Relaxed structures: Ga2NBr

In Ga2NBr, every Br atom was replaced by Cl or I. Each began in the structure of Ga2NBr, and the atoms and the lattice relaxed within its symmetry.

Ga2NCl (P-6m2), unstable to distortion according to a learned potential, relaxed in r2SCAN+rVV10:
{"group": "P-6m2", "cell": {"a": 3.228, "c": 17.662}, "sites": [["Cl", "2i", "2/3", "1/3", 0.2906], ["Ga", "2g", 0, 0, 0.3873], ["Ga", "2i", "2/3", "1/3", 0.1095], ["N", "2g", 0, 0, 0.1096]]}

Ga2NCl (P-6m2), unstable to distortion according to a learned potential, relaxed in rVV10:
{"group": "P-6m2", "cell": {"a": 3.289, "c": 17.587}, "sites": [["Cl", "2i", "2/3", "1/3", 0.291], ["Ga", "2g", 0, 0, 0.3906], ["Ga", "2i", "2/3", "1/3", 0.1097], ["N", "2g", 0, 0, 0.1091]]}

Ga2NI (P-6m2), unstable to distortion according to a learned potential, relaxed in rVV10:
{"group": "P-6m2", "cell": {"a": 3.329, "c": 18.884}, "sites": [["Ga", "2g", 0, 0, 0.4263], ["Ga", "2i", "2/3", "1/3", 0.1022], ["I", "2i", "2/3", "1/3", 0.2882], ["N", "2g", 0, 0, 0.1019]]}

Ga2NI (P-6m2), held on the lattice of Ga2NBr, relaxed in r2SCAN+rVV10:
{"group": "P-6m2", "cell": {"a": 3.277, "c": 18.111}, "sites": [["Ga", "2g", 0, 0, 0.4248], ["Ga", "2i", "2/3", "1/3", 0.1026], ["I", "2i", "2/3", "1/3", 0.2882], ["N", "2g", 0, 0, 0.1022]]}

Ga2NI (P-6m2), held on the lattice of Ga2NBr, relaxed in rVV10:
{"group": "P-6m2", "cell": {"a": 3.338, "c": 18.095}, "sites": [["Ga", "2g", 0, 0, 0.4235], ["Ga", "2i", "2/3", "1/3", 0.0994], ["I", "2i", "2/3", "1/3", 0.2836], ["N", "2g", 0, 0, 0.0991]]}
